Relaxed structures: AgIn2

In AgIn2, every In atom was replaced by Cu, Ru or Sn. Each began in the structure of AgIn2, and the atoms and the lattice relaxed within its symmetry.

AgIn2 (I4/mcm), relaxed in LDA (VASP):
{"group": "I4/mcm", "cell": {"a": 6.745, "c": 5.532}, "sites": [["Ag", "4a", 0, 0, 0.25], ["In", "8h", 0.1548, 0.3452, 0.5]]}

AgIn2 (I4/mcm), relaxed in r2SCAN+SOC (our DFT code):
{"group": "I4/mcm", "cell": {"a": 6.891, "c": 5.652}, "sites": [["Ag", "4a", 0, 0, 0.25], ["In", "8h", 0.1546, 0.3454, 0.5]]}

AgCu2 (I4/mcm), unstable to distortion according to a learned potential, relaxed in LDA (VASP):
{"group": "I4/mcm", "cell": {"a": 5.559, "c": 5.484}, "sites": [["Ag", "4a", 0, 0, 0.25], ["Cu", "8h", 0.15, 0.35, 0.5]]}

AgRu2 (I4/mcm), unstable to distortion according to a learned potential, relaxed in PBEsol (our DFT code):
{"group": "I4/mcm", "cell": {"a": 6.105, "c": 5.003}, "sites": [["Ag", "4a", 0, 0, 0.25], ["Ru", "8h", 0.1274, 0.3726, 0.5]]}

AgRu2 (I4/mcm), unstable to distortion according to a learned potential, relaxed in LDA (VASP):
{"group": "I4/mcm", "cell": {"a": 6.041, "c": 4.981}, "sites": [["Ag", "4a", 0, 0, 0.25], ["Ru", "8h", 0.1263, 0.3737, 0.5]]}

AgRu2 (I4/mcm), unstable to distortion according to a learned potential, relaxed in r2SCAN+SOC (our DFT code):
{"group": "I4/mcm", "cell": {"a": 6.155, "c": 5.045}, "sites": [["Ag", "4a", 0, 0, 0.25], ["Ru", "8h", 0.1256, 0.3744, 0.5]]}

AgSn2 (I4/mcm), relaxed in PBEsol (our DFT code):
{"group": "I4/mcm", "cell": {"a": 6.932, "c": 5.731}, "sites": [["Ag", "4a", 0, 0, 0.25], ["Sn", "8h", 0.1567, 0.3433, 0.5]]}

AgSn2 (I4/mcm), relaxed in LDA (VASP):
{"group": "I4/mcm", "cell": {"a": 6.856, "c": 5.702}, "sites": [["Ag", "4a", 0, 0, 0.25], ["Sn", "8h", 0.1569, 0.3431, 0.5]]}

AgSn2 (I4/mcm), relaxed in r2SCAN+SOC (our DFT code):
{"group": "I4/mcm", "cell": {"a": 6.992, "c": 5.813}, "sites": [["Ag", "4a", 0, 0, 0.25], ["Sn", "8h", 0.1565, 0.3435, 0.5]]}

AgSn2 (I4/mcm), held on the lattice of AgIn2, relaxed in PBEsol (our DFT code):
{"group": "I4/mcm", "cell": {"a": 6.827, "c": 5.6}, "sites": [["Ag", "4a", 0, 0, 0.25], ["Sn", "8h", 0.1558, 0.3442, 0.5]]}

AgSn2 (I4/mcm), held on the lattice of AgIn2, relaxed in LDA (VASP):
{"group": "I4/mcm", "cell": {"a": 6.744, "c": 5.533}, "sites": [["Ag", "4a", 0, 0, 0.25], ["Sn", "8h", 0.1559, 0.3441, 0.5]]}

AgSn2 (I4/mcm), held on the lattice of AgIn2, relaxed in r2SCAN+SOC (our DFT code):
{"group": "I4/mcm", "cell": {"a": 6.892, "c": 5.651}, "sites": [["Ag", "4a", 0, 0, 0.25], ["Sn", "8h", 0.1554, 0.3446, 0.5]]}
